Monoclinic Hg2AlIn3Se8 from first principles

Hg2AlIn3Se8 was derived from HgIn2Se4 (I-4) by replacing 25% of the In by Al in an ordered pattern.

Method
We optimised the atoms and lattice with plane-wave PBEsol in VASP, keeping the symmetry. We then ran the hybrid HSE06@PBE (GPAW) on the result. For comparison we relaxed it with the machine-learned potential PET-OMAD-S.

Computing times, on virtual CPUs of a shared server
Method | k-points | One run
PBEsol (VASP) | 4×4×3 | not given
HSE06@PBE (GPAW) | 2×2×2 | 2.2 min on 4 CPUs
PET-OMAD-S | n/a | 1.2 s on 1 CPU
One run is the wall time to compute the 14-atom cell from scratch, at fixed geometry with those k-points, plus any analysis of its bands, orbitals and charges, which differs between methods.

Spin-orbit coupling is left out of the properties listed below, though the crystal holds Hg.

Structure
data_Hg2AlIn3Se8
_symmetry_space_group_name_H-M 'C2'
_symmetry_Int_Tables_number 5
_cell_length_a 8.319
_cell_length_b 11.206
_cell_length_c 8.32
_cell_angle_alpha 90
_cell_angle_beta 90
_cell_angle_gamma 90
loop_
_atom_site_label
_atom_site_fract_x
_atom_site_fract_y
_atom_site_fract_z
Se1 0.004 0.3957 0.7783
Se2 0.0053 0.8916 0.2534
Se3 0.2451 0.6009 0.0039
Se4 0.2237 0.1118 0.5052
Al1 0 0.9972 0
In1 0 0.5024 0.5
In2 0.2544 0.7499 0.2442
Hg1 0.2469 0.2502 0.2471

Al has 4 Se at 2.42 Å; In has 4 Se at 2.60 to 2.61 Å; Hg has 4 Se at 2.66 to 2.68 Å.

Properties
Property | Method and value
Band gap (eV) | PBEsol gives 0.69, HSE06@PBE gives 1.53
Formation energy (eV/atom) | PBEsol gives −0.490, PET-OMAD-S gives −0.492
Volume per atom (Å³) | PBEsol gives 27.70, PET-OMAD-S gives 27.65
Bulk modulus (GPa) | PET-OMAD-S gives 30
Harmonic-mean electron mass (m_e) | PBEsol gives 0.090
Harmonic-mean hole mass (m_e) | PBEsol gives 0.20

In PBEsol the gap is direct in this ordered cell; the valence edge is mainly Se p; the conduction edge is mainly Se p, Se s and In s.

Stability
At 0 K, PET-OMAD-S finds no imaginary vibration in a supercell of 56 atoms.